Relaxed structures from a DFT study of Ni on Ti's site in TiO2 (I41/amd)

They can include metastable forms and reference structures, such as a clean host or a free molecule. Learned potentials proposed many of the starting structures, and made any amorphous part.

A periodic cell (NiO48Ti23, charge +1, atomic moments summing to 2.7 μB), relaxed in r2SCAN:
72
Lattice="0 0 9.58 -7.5551 7.5551 0 -9.4438 -1.8888 4.79" pbc="T T T"
Ti -3.784 2.821 1.167
Ti -7.551 6.597 1.238
O -5.692 2.828 1.621
O -9.45 6.587 1.614
O -7.582 2.749 3.219
O -3.802 2.835 3.193
O -11.325 6.627 3.196
O -7.554 6.581 3.197
Ti -5.649 -0.95 3.6
Ti -5.707 2.833 3.603
Ti -9.444 6.646 3.596
Ti -9.458 2.932 3.656
O -5.637 0.942 4.002
O -1.804 0.969 3.98
O -13.206 4.713 3.988
O -9.445 4.742 4.005
O -5.683 4.714 4.002
O -9.434 0.939 4.192
O -9.445 -0.992 5.606
O -5.651 -0.958 5.577
O -13.243 2.832 5.578
O -5.653 2.836 5.584
O -9.44 2.87 5.606
O -9.448 6.632 5.575
Ni -9.441 0.942 6
Ti -5.655 0.935 5.96
Ti -1.862 0.956 5.994
Ti -13.215 4.71 5.995
Ti -9.435 4.725 6.032
Ti -5.655 4.719 5.996
O -11.373 0.94 6.383
O -7.509 0.937 6.384
O -3.745 0.953 6.412
O -15.1 4.709 6.411
O -11.334 4.735 6.411
O -7.541 4.749 6.405
O -9.441 0.935 7.795
O -5.633 0.914 7.984
O -1.851 0.984 8.011
O -13.216 4.704 7.997
O -9.433 4.722 7.988
O -5.661 4.672 7.986
Ti -7.445 0.919 8.332
Ti -11.438 0.958 8.332
Ti -3.733 0.936 8.389
Ti -15.106 4.707 8.389
Ti -11.333 4.726 8.39
Ti -7.548 4.678 8.391
O -7.61 -0.942 8.769
O -11.249 2.813 8.772
O -7.601 2.793 8.767
O -3.777 2.818 8.79
O -11.291 6.602 8.792
O -7.522 6.577 8.795
O -11.329 0.944 10.349
O -7.574 0.931 10.346
O -3.8 0.927 10.375
O -15.103 4.729 10.375
O -11.351 4.703 10.371
O -7.564 4.687 10.366
Ti -7.565 -0.939 10.783
Ti -11.31 2.806 10.782
Ti -7.57 2.803 10.781
Ti -11.334 6.594 10.781
O -5.676 -0.952 11.195
O -9.433 -0.934 11.224
O -13.205 2.843 11.198
O -9.448 2.829 11.222
O -7.559 -0.887 12.8
O -11.316 2.746 12.8
Ti -9.421 -1.051 13.238
Ti -13.228 2.833 13.177

A periodic cell (NiO48Ti23, charge +1, atomic moments summing to 4.6 μB), relaxed in r2SCAN:
72
Lattice="0 0 9.58 -7.5551 7.5551 0 -9.4438 -1.8888 4.79" pbc="T T T"
Ti -3.763 2.821 1.186
Ti -7.553 6.609 1.226
O -5.683 2.839 1.623
O -9.444 6.607 1.609
O -7.579 2.751 3.211
O -3.8 2.825 3.197
O -11.321 6.618 3.193
O -7.552 6.583 3.194
Ti -5.645 -0.953 3.599
Ti -5.687 2.822 3.599
Ti -9.457 2.918 3.61
Ti -9.438 6.632 3.6
O -9.428 0.943 4.034
O -5.638 0.936 4.004
O -1.811 0.964 3.988
O -13.208 4.713 3.993
O -9.437 4.739 4.009
O -5.679 4.708 4.003
O -9.452 -0.963 5.593
O -5.659 -0.958 5.584
O -13.241 2.83 5.581
O -9.446 2.844 5.598
O -5.67 2.827 5.589
O -9.457 6.625 5.576
Ni -9.422 0.948 5.992
Ti -5.658 0.931 5.972
Ti -1.873 0.954 5.993
Ti -13.218 4.708 5.993
Ti -9.439 4.725 6.02
Ti -5.66 4.712 5.992
O -11.354 0.944 6.402
O -7.526 0.931 6.398
O -3.752 0.948 6.411
O -15.105 4.727 6.407
O -11.332 4.716 6.404
O -7.552 4.726 6.399
O -9.434 0.937 7.949
O -5.634 0.919 7.982
O -1.856 0.984 8.002
O -13.217 4.702 7.992
O -9.437 4.725 7.987
O -5.668 4.679 7.983
Ti -7.459 0.922 8.371
Ti -3.748 0.942 8.39
Ti -11.415 0.954 8.355
Ti -15.106 4.699 8.389
Ti -11.332 4.731 8.391
Ti -7.553 4.691 8.395
O -7.599 -0.946 8.779
O -11.26 2.816 8.779
O -7.596 2.799 8.778
O -3.773 2.822 8.795
O -11.298 6.607 8.792
O -7.527 6.58 8.796
O -11.34 0.945 10.368
O -7.551 0.932 10.368
O -3.795 0.933 10.378
O -15.107 4.72 10.374
O -11.35 4.709 10.37
O -7.557 4.699 10.368
Ti -7.559 -0.947 10.785
Ti -11.321 2.814 10.781
Ti -7.556 2.814 10.784
Ti -11.331 6.6 10.782
O -9.434 -0.956 11.203
O -5.67 -0.957 11.198
O -13.214 2.841 11.197
O -9.447 2.851 11.201
O -7.558 -0.895 12.794
O -11.32 2.757 12.792
Ti -9.426 -1.038 13.201
Ti -13.235 2.827 13.18

A periodic cell (NiO48Ti23, charge +3, atomic moments summing to 0.9 μB), relaxed in r2SCAN:
72
Lattice="0 0 9.58 -7.5551 7.5551 0 -9.4438 -1.8888 4.79" pbc="T T T"
Ti -3.831 2.843 1.16
Ti -7.525 6.441 1.27
O -5.691 2.852 1.6
O -9.395 6.797 1.6
O -3.758 2.826 3.148
O -7.575 2.746 3.196
O -7.544 6.499 3.227
O -11.296 6.566 3.159
Ti -5.64 -0.971 3.573
Ti -5.69 2.813 3.584
Ti -9.487 2.867 3.561
Ti -9.429 6.65 3.586
O -5.565 0.927 3.954
O -1.791 0.964 3.996
O -13.23 4.72 3.992
O -5.628 4.686 4.023
O -9.616 0.956 4.138
O -9.439 4.691 4.066
O -5.631 -0.961 5.567
O -13.21 2.825 5.564
O -5.846 2.775 5.58
O -9.457 6.664 5.587
O -9.43 2.821 5.693
O -8.913 -0.648 5.9
Ti -5.476 0.913 5.907
Ti -1.825 1.018 5.968
Ni -9.569 1.097 5.989
Ti -13.218 4.703 5.983
Ti -5.68 4.665 5.989
Ti -9.45 4.867 6.044
O -7.895 0.306 6.068
O -11.329 0.859 6.36
O -3.742 1.004 6.352
O -15.098 4.699 6.409
O -11.316 4.669 6.392
O -7.576 4.72 6.428
O -5.848 0.94 7.782
O -9.419 1.147 7.838
O -1.922 0.963 7.979
O -13.219 4.734 7.971
O -9.44 4.837 8.011
O -5.697 4.795 7.985
Ti -11.356 0.982 8.34
Ti -7.613 0.912 8.445
Ti -3.772 0.951 8.38
Ti -15.089 4.689 8.401
Ti -11.343 4.739 8.394
Ti -7.562 4.716 8.396
O -7.624 -0.967 8.798
O -3.874 2.832 8.76
O -11.354 2.855 8.787
O -7.554 2.869 8.802
O -11.395 6.636 8.765
O -7.557 6.778 8.964
O -7.583 0.926 10.333
O -11.289 0.969 10.335
O -3.836 0.954 10.328
O -15.12 4.696 10.392
O -11.283 4.745 10.376
O -7.609 4.697 10.419
Ti -7.492 -1.018 10.782
Ti -7.577 2.777 10.795
Ti -11.365 2.858 10.764
Ti -11.289 6.632 10.768
O -5.653 -0.95 11.166
O -9.426 -0.911 11.239
O -13.245 2.77 11.17
O -9.459 2.814 11.208
O -7.539 -0.889 12.771
O -11.354 2.86 12.758
Ti -9.422 -0.88 13.128
Ti -13.246 2.841 13.161

A periodic cell (NiO48Ti23, charge +3, atomic moments summing to 2.7 μB), relaxed in r2SCAN:
72
Lattice="0 0 9.58 -7.5551 7.5551 0 -9.4438 -1.8888 4.79" pbc="T T T"
Ti -3.807 2.845 1.201
Ti -7.52 6.433 1.283
O -5.699 2.843 1.62
O -9.392 6.805 1.597
O -7.59 2.721 3.207
O -3.765 2.835 3.175
O -7.545 6.518 3.227
O -11.296 6.592 3.154
Ti -9.476 2.978 3.515
Ti -5.624 -0.968 3.576
Ti -5.674 2.804 3.587
Ti -9.43 6.688 3.585
O -5.585 0.921 3.958
O -9.547 0.954 4.002
O -1.808 0.981 4.011
O -13.217 4.715 3.986
O -5.651 4.682 4.021
O -9.441 4.751 4.032
O -5.598 -0.97 5.562
O -13.219 2.826 5.575
O -9.461 2.846 5.609
O -5.828 2.771 5.586
O -9.484 6.667 5.596
O -8.932 -0.62 5.895
Ti -5.491 0.903 5.92
Ni -9.583 1.128 5.894
Ti -1.846 1.026 5.973
Ti -13.208 4.701 5.986
Ti -5.685 4.659 5.991
Ti -9.454 4.86 6.045
O -7.878 0.26 6.144
O -11.358 0.849 6.374
O -3.745 1.004 6.372
O -15.099 4.727 6.406
O -11.317 4.67 6.401
O -7.578 4.714 6.423
O -5.841 0.934 7.782
O -9.423 1.133 7.933
O -1.902 1.05 8.014
O -13.221 4.734 7.974
O -9.438 4.819 8.008
O -5.695 4.792 7.986
Ti -11.308 0.994 8.341
Ti -7.663 0.899 8.448
Ti -3.814 0.976 8.395
Ti -15.085 4.679 8.404
Ti -11.345 4.747 8.394
Ti -7.556 4.682 8.391
O -7.603 -0.979 8.81
O -3.889 2.835 8.775
O -11.371 2.862 8.795
O -7.524 2.852 8.81
O -11.364 6.647 8.76
O -7.561 6.73 8.952
O -3.869 0.958 10.337
O -7.628 0.913 10.354
O -11.261 0.973 10.36
O -15.098 4.684 10.392
O -7.585 4.694 10.423
O -11.306 4.755 10.377
Ti -7.478 -1.026 10.765
Ti -7.561 2.759 10.797
Ti -11.369 2.858 10.757
Ti -11.287 6.641 10.76
O -9.43 -1.023 11.205
O -5.651 -0.955 11.169
O -13.243 2.769 11.181
O -9.459 2.9 11.178
O -7.545 -0.876 12.78
O -11.345 2.797 12.777
Ti -9.413 -0.99 13.063
Ti -13.252 2.835 13.17

A periodic cell (NiO96Ti47, charge -2, atomic moments summing to 2 μB), relaxed in r2SCAN:
144
Lattice="0 -7.5551 9.58 0 7.5551 9.58 -11.3326 -7.5551 0" pbc="T T T"
O -3.782 -2.833 0.787
Ti -11.331 -8.463 1.181
Ti -7.596 -4.722 1.211
O -5.652 -4.72 1.613
O -1.896 -0.958 1.608
O -7.537 -4.723 3.2
O -3.768 -4.722 3.194
O -3.779 -0.946 3.188
O 0.001 -0.939 3.19
Ti -9.484 -4.72 3.546
Ti -9.448 -8.495 3.592
Ti -5.677 -4.721 3.583
Ti -5.665 -0.943 3.594
Ti -1.883 -0.942 3.592
O -9.426 -6.614 3.995
O -5.658 -6.612 4.001
O -5.658 -2.831 4.001
O -1.885 -2.832 4.004
O -1.904 0.941 3.994
O -9.445 -8.498 5.582
O -9.436 -4.721 5.583
O -5.665 -4.721 5.587
O -1.889 -4.721 5.59
O -5.67 -0.944 5.585
O -1.894 -0.943 5.582
O -1.904 2.833 5.582
Ti -9.461 -10.384 5.997
Ti -9.448 -6.598 5.975
Ti -5.664 -6.608 5.988
Ti -9.448 -2.846 5.976
Ti -5.664 -2.836 5.988
Ti -1.876 -2.829 5.998
Ti -1.889 0.957 5.977
O -7.555 -6.611 6.391
O -3.779 -6.61 6.394
O -7.555 -2.829 6.39
O -3.779 -2.831 6.394
O -0.002 -2.823 6.391
O -3.783 0.943 6.39
O -0.002 0.95 6.381
O -0.003 4.719 6.381
O -9.443 -10.371 7.98
O -9.442 -6.606 7.969
O -5.667 -6.61 7.975
O -1.895 -6.628 7.98
O -9.442 -2.84 7.968
O -5.667 -2.834 7.975
O -1.896 -2.816 7.979
O -5.67 0.945 7.975
O -1.895 0.95 7.968
O -1.895 4.715 7.968
Ti -7.565 -10.39 8.386
Ti -7.562 -6.608 8.378
Ti -3.776 -6.607 8.386
Ti -0.005 -6.571 8.429
Ti -0.002 -2.872 8.43
Ti -7.562 -2.834 8.377
Ti -3.774 -2.834 8.386
Ti -7.566 0.949 8.387
Ti -3.779 0.948 8.378
Ti -0.004 0.937 8.387
Ti -0.004 4.731 8.387
O -0.001 -4.721 8.695
O -7.553 -8.494 8.787
O -3.78 -8.504 8.787
O -7.552 -4.722 8.786
O -3.771 -4.721 8.784
O -7.553 -0.949 8.787
O -3.78 -0.939 8.787
O -0.001 -0.929 8.772
O -3.781 2.834 8.787
O 0 2.833 8.776
O 0 6.596 8.771
O -7.543 -10.38 10.368
O -0.002 -6.661 10.359
O -7.554 -6.609 10.367
O -3.794 -6.618 10.367
O -7.554 -2.834 10.367
O -3.793 -2.825 10.367
O -0.001 -2.782 10.36
O -7.543 0.937 10.368
O -3.782 0.946 10.367
O -0.001 0.956 10.358
O -0.002 4.712 10.358
Ti -11.331 -8.535 10.761
Ti -7.556 -8.5 10.778
Ti -3.773 -8.5 10.777
Ti -11.331 -4.722 10.767
Ti -7.546 -4.722 10.784
Ti -3.736 -4.723 10.79
Ni 0 -4.721 10.776
Ti -7.556 -0.945 10.777
Ti -3.772 -0.945 10.778
Ti -3.783 2.833 10.784
O -9.394 -12.276 11.195
O -9.436 -8.482 11.189
O -5.665 -8.498 11.189
O -9.443 -4.72 11.189
O -5.68 -4.721 11.193
O -1.938 -4.721 11.194
O -9.436 -0.958 11.189
O -5.665 -0.944 11.189
O -1.895 -0.928 11.189
O -1.889 2.834 11.19
O -11.331 -8.506 12.771
O -7.55 -8.499 12.768
O -11.331 -4.723 12.77
O -7.562 -4.723 12.773
O -3.794 -4.722 12.779
O -7.551 -0.946 12.768
O -3.779 -0.943 12.768
O 0 -4.722 12.859
Ti -1.848 -4.723 13.127
Ti -9.448 -8.5 13.172
Ti -9.447 -4.721 13.177
Ti -5.654 -4.721 13.164
Ti -5.665 -0.943 13.174
Ti -1.882 -0.947 13.172
Ti -1.884 2.833 13.177
O -9.425 -10.385 13.574
O -9.443 -6.611 13.584
O -5.67 -6.612 13.581
O -9.443 -2.832 13.585
O -5.671 -2.831 13.581
O -1.904 -2.829 13.575
O -1.885 0.944 13.585
O -9.445 -8.5 15.162
O -9.45 -4.722 15.17
O -5.675 -4.721 15.167
O -5.67 -0.944 15.166
O -1.895 -0.945 15.162
Ti -9.461 -6.615 15.578
Ti -5.673 -6.608 15.568
Ti -5.673 -2.836 15.569
Ti -1.889 -2.847 15.555
Ti -1.876 0.94 15.576
O -7.559 -6.61 15.974
O -7.559 -2.831 15.975
O -3.783 -2.83 15.97
O -0.003 0.936 15.97
O -9.442 -6.627 17.559
O -5.671 -2.835 17.555
Ti -3.778 -2.834 17.958
O -7.562 -4.721 18.364

A periodic cell (NiO96Ti47), relaxed in r2SCAN:
144
Lattice="0 -7.5551 9.58 0 7.5551 9.58 -11.3326 -7.5551 0" pbc="T T T"
O -3.779 -2.836 0.786
Ti -11.329 -8.481 1.232
Ti -7.58 -4.724 1.156
O -5.681 -4.722 1.587
O -1.891 -0.949 1.61
O -7.591 -4.726 3.143
O -11.329 -8.514 3.195
O -3.792 -4.724 3.183
O -3.777 -0.954 3.185
Ti -9.459 -4.724 3.54
Ti -9.434 -8.503 3.597
Ti -5.684 -4.722 3.57
Ti -1.893 -0.944 3.597
O -9.452 -6.611 3.988
O -5.681 -6.607 3.989
O -5.683 -2.837 3.988
O -1.887 -2.836 4.006
O -1.872 0.946 3.989
O -9.496 -4.724 5.548
O -1.846 2.834 5.548
O -9.455 -8.5 5.584
O -5.679 -4.722 5.565
O -1.895 -4.722 5.586
O -5.669 -0.945 5.574
O -1.884 -0.943 5.584
Ti -9.454 -10.392 5.999
Ti -9.455 -6.606 5.978
Ti -5.67 -6.609 5.981
Ti -9.456 -2.843 5.977
Ti -5.672 -2.838 5.98
Ti -1.885 -2.836 5.997
Ti -1.879 0.951 5.978
O -7.565 -6.597 6.386
O -3.778 -6.612 6.389
O -0.004 -2.862 6.43
O -7.566 -2.846 6.386
O -3.781 -2.829 6.39
O -0.001 0.935 6.408
O -3.77 0.959 6.387
O -0.003 4.732 6.407
O -9.449 -10.4 7.987
O -9.451 -6.617 7.976
O -5.671 -6.614 7.966
O -1.887 -6.607 7.987
O -9.453 -2.833 7.976
O -5.674 -2.834 7.966
O -1.891 -2.842 7.987
O -5.662 0.939 7.966
O -1.883 0.937 7.977
O -1.885 4.721 7.976
Ti -11.331 -14.157 8.435
Ti -7.559 -10.381 8.376
Ti -7.561 -6.609 8.376
Ti -3.779 -6.619 8.375
Ti -7.563 -2.836 8.377
Ti -3.784 -2.825 8.375
Ti -0.005 -2.843 8.434
Ti -7.554 0.935 8.375
Ti -3.775 0.946 8.377
Ti -0.002 0.937 8.404
Ti -0.003 4.727 8.403
O -7.556 -8.496 8.781
O -3.774 -8.506 8.781
O -11.331 -4.724 8.801
O -7.556 -4.723 8.786
O -3.787 -4.722 8.773
O -7.555 -0.951 8.782
O 0.001 -0.975 8.827
O -3.774 -0.94 8.782
O -3.773 2.831 8.787
O 0.001 6.638 8.825
O -0.001 -4.723 8.908
O -11.329 -14.134 10.43
O -7.55 -10.382 10.36
O -7.557 -6.61 10.366
O -3.787 -6.619 10.359
O -0.005 -2.867 10.432
O -7.555 -2.836 10.366
O -3.784 -2.827 10.36
O -7.551 0.935 10.359
O -3.781 0.945 10.367
O -0.001 0.935 10.384
O -0.001 4.729 10.383
Ti -3.751 -4.724 10.736
Ti -11.33 -8.523 10.813
Ti -7.552 -8.498 10.773
Ti -3.775 -8.505 10.772
Ti -11.33 -4.724 10.789
Ti -7.545 -4.724 10.776
Ni -0.001 -4.723 10.774
Ti -7.552 -0.95 10.774
Ti -3.774 -0.944 10.774
Ti -3.782 2.831 10.777
O -9.478 -12.276 11.123
O -1.853 -4.725 11.122
O -9.437 -8.491 11.191
O -5.664 -8.499 11.179
O -9.438 -4.72 11.191
O -5.65 -4.722 11.168
O -9.435 -0.956 11.193
O -5.664 -0.945 11.181
O -1.893 -0.932 11.193
O -1.891 2.832 11.191
O 0 -4.722 12.643
O -3.739 -4.722 12.722
O -11.331 -8.491 12.776
O -7.55 -8.494 12.765
O -11.33 -4.724 12.774
O -7.537 -4.725 12.762
O -7.549 -0.952 12.766
O -3.778 -0.94 12.766
Ti -1.874 -4.719 13.122
Ti -9.435 -8.5 13.177
Ti -5.664 -8.499 13.167
Ti -9.435 -4.723 13.175
Ti -5.647 -4.722 13.152
Ti -5.664 -0.944 13.168
Ti -1.895 -0.941 13.178
Ti -1.894 2.834 13.175
O -9.452 -10.391 13.569
O -9.438 -6.609 13.585
O -5.642 -6.608 13.569
O -9.437 -2.838 13.586
O -5.645 -2.838 13.57
O -1.876 -2.833 13.568
O -1.887 0.948 13.586
O -5.661 -4.722 15.146
O -9.456 -8.502 15.164
O -9.443 -4.723 15.166
O -5.669 -0.945 15.154
O -1.882 -0.945 15.165
Ti -9.451 -6.611 15.577
Ti -5.663 -6.609 15.56
Ti -5.666 -2.837 15.561
Ti -1.88 -2.84 15.559
Ti -1.881 0.946 15.579
O -7.556 -6.613 15.97
O -7.559 -2.829 15.97
O -3.772 -2.844 15.966
O 0.001 0.978 16.009
O -5.665 -2.835 17.547
O -9.444 -6.606 17.566
Ti -3.777 -2.836 17.956
O -7.544 -4.725 18.353

A periodic cell (NiO96Ti47, charge +2), relaxed in r2SCAN:
144
Lattice="0 -7.5551 9.58 0 7.5551 9.58 -11.3326 -7.5551 0" pbc="T T T"
O -3.7 -2.817 0.796
O -10.738 -6.326 1.126
Ti -7.379 -4.76 1.112
O -5.642 -4.679 1.556
O -1.844 -0.782 1.595
O -7.703 -4.721 3.013
O -11.322 -8.565 3.223
O -3.814 -4.717 3.179
O -3.767 -0.939 3.168
Ti -9.419 -8.517 3.615
Ti -5.682 -4.712 3.591
Ti -1.888 -0.905 3.595
Ti -9.493 -4.732 3.678
O -9.493 -6.619 4.007
O -5.735 -6.592 3.974
O -5.724 -2.838 3.971
O -1.908 -2.818 3.987
O -1.824 0.981 3.986
O -5.707 -4.713 5.542
O -9.451 -8.509 5.601
O -9.501 -4.717 5.561
O -1.902 -4.705 5.584
O -5.659 -0.947 5.557
O -1.903 -0.918 5.569
O -1.844 2.858 5.563
Ti -9.469 -10.406 6.006
Ti -9.459 -6.647 6.004
Ti -5.7 -6.609 5.975
Ti -9.45 -2.785 5.993
Ti -5.679 -2.82 5.977
Ti -1.905 -2.808 5.977
Ti -1.886 0.975 5.973
O -7.58 -6.596 6.389
O -3.807 -6.578 6.374
O -7.579 -2.843 6.394
O -3.797 -2.835 6.376
O -0.019 -2.848 6.405
O -0.006 0.94 6.408
O -3.768 0.978 6.376
O -0.009 4.756 6.424
O -5.656 0.926 7.949
O -9.477 -10.466 7.987
O -9.458 -6.62 7.983
O -5.688 -6.609 7.957
O -1.914 -6.637 7.968
O -9.467 -2.787 7.994
O -5.682 -2.833 7.959
O -1.911 -2.803 7.963
O -1.89 0.957 7.974
O -1.885 4.779 7.989
Ti -7.585 -10.399 8.371
Ti -7.564 -6.621 8.39
Ti -3.8 -6.607 8.375
Ti -7.564 -2.847 8.382
Ti -3.793 -2.815 8.37
Ti -0.037 -2.817 8.405
Ti -7.537 0.911 8.355
Ti -0.016 0.948 8.379
Ti -3.78 0.952 8.375
Ti -0.018 4.735 8.379
O -7.568 -8.521 8.79
O -3.8 -8.49 8.783
O -7.576 -4.733 8.785
O -3.778 -4.713 8.773
O -7.561 -0.957 8.779
O -0.005 -0.962 8.801
O -3.783 -0.93 8.781
O -3.772 2.847 8.787
O -0.004 2.859 8.799
O -0.175 -4.758 8.919
O -0.004 6.75 8.954
O -11.33 -10.384 10.388
O -7.713 -10.439 10.372
O -7.544 -6.628 10.37
O -3.83 -6.603 10.354
O -7.552 -2.847 10.367
O -3.787 -2.818 10.354
O -7.517 0.919 10.353
O -0.009 0.933 10.37
O -3.787 0.958 10.363
O -0.029 4.696 10.411
Ti -3.787 -4.708 10.737
O -9.731 -12.882 10.848
Ti -7.566 -8.526 10.772
Ti -3.763 -8.479 10.769
Ti -11.308 -4.797 10.804
Ti -7.542 -4.739 10.773
Ni -0.108 -4.62 10.773
Ti -7.537 -0.97 10.776
Ti -0.011 -0.966 10.813
Ti -3.78 -0.935 10.769
Ti -3.699 2.843 10.756
Ti -11.302 -1.119 10.858
O -5.668 -8.561 11.161
O -9.451 -8.473 11.194
O -9.442 -4.732 11.186
O -5.663 -4.708 11.177
O -1.899 -4.731 11.16
O -9.427 -0.979 11.199
O -5.666 -0.96 11.185
O -1.899 -0.933 11.191
O -1.877 2.812 11.199
O -11.297 -12.103 12.627
O -3.756 -4.714 12.747
O -7.554 -8.48 12.758
O -7.546 -4.728 12.76
O -7.554 -0.946 12.771
O -3.787 -0.908 12.768
O -0.006 -0.945 12.775
O -0.001 2.836 12.774
Ti -5.668 -8.495 13.147
Ti -1.903 -4.685 13.135
Ti -9.44 -8.49 13.168
Ti -9.435 -4.718 13.175
Ti -5.665 -4.712 13.166
Ti -5.662 -0.945 13.175
Ti -1.905 -0.923 13.178
Ti -1.901 2.854 13.198
O -9.418 -10.37 13.591
O -9.44 -6.604 13.586
O -5.646 -6.607 13.559
O -9.427 -2.842 13.593
O -5.659 -2.83 13.581
O -1.915 -2.808 13.583
O -1.895 0.962 13.585
O -9.475 -8.483 15.174
O -9.443 -4.722 15.164
O -5.682 -4.718 15.152
O -5.67 -0.935 15.157
O -1.895 -0.926 15.168
Ti -5.643 -6.609 15.542
Ti -9.408 -6.596 15.561
Ti -5.68 -2.832 15.574
Ti -1.905 -2.819 15.565
Ti -1.944 0.955 15.567
O -7.547 -6.635 15.953
O -7.571 -2.825 15.982
O -3.783 -2.841 15.979
O -0.006 0.986 15.998
O -9.436 -6.562 17.553
O -5.675 -2.822 17.564
Ti -11.33 -6.567 17.873
Ti -3.795 -2.816 17.962
O -7.487 -4.743 18.326

A periodic cell (NiO96Ti47, charge +4, atomic moments summing to 3.6 μB), relaxed in r2SCAN:
144
Lattice="0 -7.5551 9.58 0 7.5551 9.58 -11.3326 -7.5551 0" pbc="T T T"
O -3.755 -2.833 0.793
Ti -7.51 -4.717 1.177
O -5.677 -4.734 1.576
O -1.854 -0.919 1.601
O -11.328 -8.593 3.213
O -7.524 -4.762 3.188
O -3.776 -4.728 3.16
O -3.762 -0.932 3.178
Ti -9.418 -8.51 3.608
Ti -5.613 -4.733 3.611
Ti -5.658 -0.961 3.584
Ti -1.904 -0.946 3.603
Ti -9.288 -4.738 3.709
O -9.516 -6.609 3.997
O -5.642 -6.625 3.994
O -5.646 -2.846 3.994
O -1.902 -2.847 3.981
O -1.814 0.949 3.995
O -1.856 -4.742 5.544
O -9.416 -8.513 5.58
O -9.383 -4.729 5.643
O -5.655 -4.733 5.574
O -5.662 -0.959 5.571
O -1.909 -0.957 5.582
O -1.962 2.827 5.648
Ti -9.44 -10.425 5.963
Ti -9.43 -6.645 6.01
Ti -5.686 -6.631 5.973
Ti -1.888 -2.863 5.962
Ti -9.412 -2.826 6.021
Ti -5.655 -2.84 5.988
Ti -5.643 0.92 5.975
Ti -1.895 0.905 6.02
O -11.33 -10.338 6.348
O -7.548 -6.63 6.388
O -3.784 -6.619 6.384
O -7.536 -2.842 6.406
O -3.756 -2.841 6.4
O -3.784 0.917 6.392
O 0.001 0.952 6.388
O 0.001 4.725 6.408
O -1.835 -6.551 7.905
O -9.487 -10.552 7.966
O -9.441 -6.615 7.971
O -5.652 -6.637 7.981
O -1.84 -3.003 7.97
O -9.444 -2.832 7.992
O -5.647 -2.829 7.985
O -5.68 0.922 7.984
O -1.892 0.938 7.973
O -1.888 4.728 7.989
Ti -11.33 -10.189 8.317
Ti -11.328 -6.563 8.327
Ti -11.327 -2.925 8.34
Ti -7.576 -10.399 8.373
Ti -7.537 -6.626 8.385
Ti -3.77 -6.615 8.37
Ti -7.525 -2.832 8.389
Ti -3.752 -2.848 8.369
Ti -7.558 0.943 8.375
Ti -3.795 0.928 8.388
O -0.001 -0.913 8.719
O -7.603 -8.523 8.771
O -3.755 -8.488 8.784
O -7.549 -4.728 8.776
O -3.815 -4.738 8.789
O -3.735 -0.972 8.776
O -7.58 -0.933 8.782
O -3.788 2.826 8.779
O -0.004 2.81 8.793
O -0.001 6.545 8.871
O -0.002 -5.737 9.623
O -11.314 -10.429 10.216
O -7.564 -10.4 10.37
O -11.33 -6.676 10.353
O -7.551 -6.626 10.356
O -3.654 -6.595 10.372
O -11.327 -2.935 10.412
O -3.731 -2.856 10.377
O -7.576 -2.834 10.371
O -3.777 0.927 10.361
O -7.645 0.957 10.374
O -11.331 -14.015 10.729
Ti -7.582 -4.728 10.737
Ti -3.862 -4.724 10.749
Ti -3.773 2.824 10.742
Ti -11.326 -8.536 10.816
Ti -7.539 -8.51 10.762
Ti -3.764 -8.498 10.768
Ti -3.783 -0.957 10.763
Ti -7.559 -0.941 10.766
Ti -0.005 2.702 10.82
Ti -11.326 -1.206 10.88
O -5.665 -4.735 11.147
Ni -11.331 -11.968 11.235
O -9.44 -8.539 11.171
O -5.646 -8.482 11.161
O -9.445 -4.765 11.165
O -1.88 -0.987 11.171
O -9.469 -0.916 11.179
O -5.675 -0.948 11.16
O -1.89 2.795 11.165
O -9.536 -12.138 11.318
O -1.773 -4.561 11.291
O -11.327 -8.543 12.747
O -7.54 -8.549 12.747
O -3.799 -4.763 12.749
O -7.552 -4.727 12.74
O -3.781 -0.989 12.747
O -11.331 -4.77 12.758
O -7.561 -0.929 12.757
O -0.01 -4.606 13.015
Ti -9.411 -8.532 13.15
Ti -9.433 -4.725 13.146
Ti -1.909 -0.963 13.149
Ti -1.897 2.84 13.139
Ti -5.718 -4.733 13.197
Ti -5.666 -0.959 13.164
Ti -2.047 -4.729 13.326
O -9.4 -6.635 13.528
O -1.924 0.924 13.529
O -9.463 -10.407 13.599
O -5.68 -6.626 13.575
O -1.869 -2.851 13.591
O -9.423 -2.849 13.557
O -5.674 -2.847 13.572
O -9.37 -8.52 15.147
O -9.478 -4.742 15.123
O -1.952 -0.962 15.145
O -5.669 -4.733 15.151
O -5.674 -0.959 15.15
Ti -9.354 -6.624 15.471
Ti -1.971 0.947 15.474
Ti -5.678 -2.836 15.568
Ti -1.919 -2.803 15.611
O -11.33 -6.806 15.769
O -7.544 -6.609 15.966
O -7.571 -2.846 15.978
O -3.795 -2.835 15.986
O -9.495 -6.556 17.487
Ti -11.329 -6.982 17.589
O -5.683 -2.833 17.565
Ti -3.809 -2.833 17.972
O -7.541 -4.735 18.378
